Crystal record: Ru3Ni2 (Cmmm)

This crystal was derived from Fe3Ni2 (C2/m; itself made from Fe by substitution) by replacing Fe by Ru.

The geometry is from PBEsol (our DFT code, 420 eV cutoff) under symmetry constraints. Values from the hybrid HSE06 (our DFT code) and the machine-learned potential PET-OMat-S follow a separate relaxation.

Computing times, on virtual CPUs of a shared AMD EPYC server
Method | k-points | One run
PBEsol (our DFT code) | 9×9×15 | 69 s on 1 CPU
OFR2 (VASP) | 9×9×15 | not given
r2SCAN (our DFT code) | 9×9×15 | 48 s on 1 CPU
HSE06 (our DFT code) | 7×7×12 | 56 s on 4 CPUs
PET-OMat-S | n/a | under 1 s on 1 CPU
One run is the wall time to compute the 5-atom cell from scratch, at fixed geometry with those k-points, plus any analysis of its bands, orbitals and charges, which differs between methods.

The properties listed below are for a state with no moment on Ni. HSE06 tends to make a metal's bands too wide and its moments too large, so a GGA is often nearer to measurement. The density of states is a broadened average over interpolated bands, and can be 20% or more from the value at the Fermi level itself.

data_Ru3Ni2
_symmetry_space_group_name_H-M 'Cmmm'
_symmetry_Int_Tables_number 65
_cell_length_a 3.887
_cell_length_b 12.189
_cell_length_c 2.587
_cell_angle_alpha 90
_cell_angle_beta 90
_cell_angle_gamma 90
loop_
_atom_site_label
_atom_site_fract_x
_atom_site_fract_y
_atom_site_fract_z
Ru1 0 0.3929 0
Ru2 0 0 0.5
Ni1 0 0.2002 0.5

At 0 K, PBEsol finds no imaginary vibration at the zone centre. In PBEsol it is unstable against its elements.

Property | Method and value
Formation energy (eV/atom) | PBEsol gives 0.152, HSE06 gives 0.305, PET-OMat-S gives 0.151
Volume per atom (Å³) | PBEsol gives 12.25, HSE06 gives 12.23, PET-OMat-S gives 12.69
Bulk modulus (GPa) | PBEsol gives 292, PET-OMat-S gives 248
Density of states at E_F (states/eV per atom) | PBEsol gives 1.30, HSE06 gives 0.87
Shear modulus (GPa) | PBEsol gives 133, PET-OMat-S gives 119
Debye temperature from elasticity (K) | PBEsol gives 493, PET-OMat-S gives 468
Highest phonon at Γ (cm⁻¹) | PBEsol gives 332, HSE06 gives 301, PET-OMat-S gives 322

It has no band gap in PBEsol, and the states at the Fermi level are mainly Ru d and Ni d. It has none in HSE06 either.